Relaxed structures: LuS

Biaxial strain was applied to LuS in the (110) plane. Positive strain is tensile. The atoms and the rest of the lattice relaxed, so that the only stress is the imposed one.

LuS (Fm-3m), -1% biaxial strain in the (110) plane, relaxed in PBEsol (VASP):
{"group": "Immm", "cell": {"a": 3.715, "b": 3.789, "c": 5.254}, "sites": [["Lu", "2a", 0, 0, 0], ["S", "2c", 0, 0, 0.5]]}

LuS (Fm-3m), -2% biaxial strain in the (110) plane, relaxed in PBEsol (VASP):
{"group": "Immm", "cell": {"a": 3.678, "b": 3.822, "c": 5.201}, "sites": [["Lu", "2a", 0, 0, 0], ["S", "2c", 0, 0, 0.5]]}

LuS (Fm-3m), -3% biaxial strain in the (110) plane, relaxed in PBEsol (VASP):
{"group": "Immm", "cell": {"a": 3.64, "b": 3.856, "c": 5.148}, "sites": [["Lu", "2a", 0, 0, 0], ["S", "2c", 0, 0, 0.5]]}

LuS (Fm-3m), -3% biaxial strain in the (110) plane, other dimensions held, relaxed in PBEsol (VASP):
{"group": "Immm", "cell": {"a": 3.64, "b": 3.753, "c": 5.148}, "sites": [["Lu", "2a", 0, 0, 0], ["S", "2c", 0, 0, 0.5]]}
